Relaxed structures: PbSnS2

Films of PbSnS2 with (110) faces were cut to different thicknesses. Each has the bulk's composition, and bare surfaces. Indices refer to the conventional cell of the ordered crystal (Pmc21). The in-plane lattice was held at the bulk's, and all atoms relaxed.

PbSnS2 (Pmc21), relaxed in PBE (Quantum ESPRESSO):
{"group": "Pmc2_1", "cell": {"a": 4.127, "b": 4.364, "c": 11.752}, "sites": [["Pb", "2a", 0, 0.1225, 0.6196], ["S", "2a", 0, 0.2168, 0.857], ["S", "2b", 0.5, 0.312, 0.1519], ["Sn", "2b", 0.5, 0.3867, 0.3715]]}

The (110) surface of PbSnS2 (Pmc21), 5.9 Å film, relaxed in PBE (Quantum ESPRESSO):
16
Lattice="11.7511 0 0 0 6.0073 0 0 0 18.1813" pbc="T T F"
Sn 1.854 2.962 6.257
S 1.845 0.247 6.47
S 4.4 3.122 6.822
Pb 4.575 0.015 6.878
S 9.87 0.202 8.632
Pb 10.103 3.215 8.645
S 1.211 3.285 8.773
Sn 1.397 5.994 8.99
Sn 7.273 0.274 9.191
S 7.086 2.983 9.408
S 3.994 0.059 9.549
Pb 4.228 3.054 9.537
Pb 10.45 0.246 11.303
S 10.275 3.146 11.359
S 7.72 0.014 11.711
Sn 7.729 3.306 11.925

The (110) surface of PbSnS2 (Pmc21), 8.9 Å film, relaxed in PBE (Quantum ESPRESSO):
24
Lattice="11.7511 0 0 0 6.0073 0 0 0 21.1465" pbc="T T F"
S 1.785 0.903 6.644
S 4.229 3.829 6.608
Pb 4.45 0.624 6.743
Sn 1.696 3.564 6.679
Pb 10.102 2.825 8.741
S 9.923 5.579 8.716
S 7.421 2.422 8.776
Sn 7.423 5.859 8.967
Sn 1.44 0.622 9.333
S 1.61 3.84 9.42
Pb 4.582 3.654 9.453
S 4.095 0.769 9.563
S 9.97 2.626 11.583
S 7.486 5.562 11.727
Pb 10.458 5.749 11.694
Sn 7.316 2.773 11.814
Sn 1.547 3.543 12.179
Pb 4.227 0.57 12.405
S 1.545 0.974 12.371
S 4.047 3.823 12.43
Pb 10.325 2.771 14.404
S 7.66 2.493 14.503
S 10.104 5.573 14.538
Sn 7.572 5.838 14.468

The (110) surface of PbSnS2 (Pmc21), 11.9 Å film, relaxed in PBE (Quantum ESPRESSO):
32
Lattice="11.7511 0 0 0 6.0073 0 0 0 24.1117" pbc="T T F"
Sn 1.892 3.152 6.037
S 1.939 0.434 6.205
S 4.451 3.339 6.492
Pb 4.63 0.182 6.609
S 1.286 3.457 8.602
Sn 1.411 0.212 8.758
S 9.94 0.261 8.804
Pb 10.17 3.327 8.798
Sn 7.326 0.336 9.061
S 4.069 0.252 9.336
S 7.145 3.03 9.321
Pb 4.28 3.231 9.27
S 10.274 3.26 11.554
S 7.394 0.028 11.678
Pb 10.302 0.279 11.653
Sn 7.5 3.314 11.908
Sn 1.624 3.215 12.204
S 1.519 0.494 12.434
Pb 4.426 0.243 12.459
S 4.398 3.269 12.558
S 9.944 0.27 14.776
Pb 10.156 3.298 14.842
S 1.269 3.499 14.79
Sn 1.45 0.186 15.05
S 4.064 0.261 15.307
Pb 4.294 3.202 15.314
Sn 7.287 0.31 15.354
S 7.161 3.073 15.51
Pb 10.506 0.339 17.502
S 10.327 3.19 17.62
S 7.815 0.088 17.907
Sn 7.767 3.378 18.075

The (110) surface of PbSnS2 (Pmc21), 14.8 Å film, relaxed in PBE (Quantum ESPRESSO):
40
Lattice="11.7511 0 0 0 6.0073 0 0 0 27.0769" pbc="T T F"
S 4.173 3.923 6.575
Pb 4.382 0.753 6.714
S 1.69 0.991 6.697
Sn 1.619 3.702 6.736
Pb 10.158 2.961 8.741
S 9.962 5.746 8.683
S 7.442 2.595 8.766
Sn 7.425 5.996 8.894
Sn 1.455 0.699 9.339
Pb 4.542 3.772 9.364
S 1.627 3.97 9.432
S 4.105 0.89 9.504
S 10.05 2.783 11.543
S 7.513 5.699 11.585
Pb 10.37 5.904 11.586
Sn 7.412 2.914 11.651
Pb 4.409 0.738 12.45
Sn 1.6 3.671 12.434
S 4.155 3.925 12.499
S 1.671 1.039 12.556
S 7.546 2.617 14.521
Pb 10.284 2.918 14.627
S 10.031 5.739 14.578
Sn 7.476 5.992 14.643
Sn 1.536 0.742 15.426
S 4.175 0.873 15.534
Pb 4.494 3.759 15.491
S 1.638 3.965 15.492
S 9.98 2.766 17.572
S 7.502 5.693 17.644
Sn 7.331 2.957 17.738
Pb 10.418 5.891 17.713
Sn 1.55 3.668 18.183
Pb 4.283 0.695 18.336
S 1.566 1.061 18.311
S 4.086 3.917 18.393
Sn 7.495 5.961 20.341
S 7.565 2.665 20.379
Pb 10.257 2.903 20.363
S 10.049 5.74 20.502
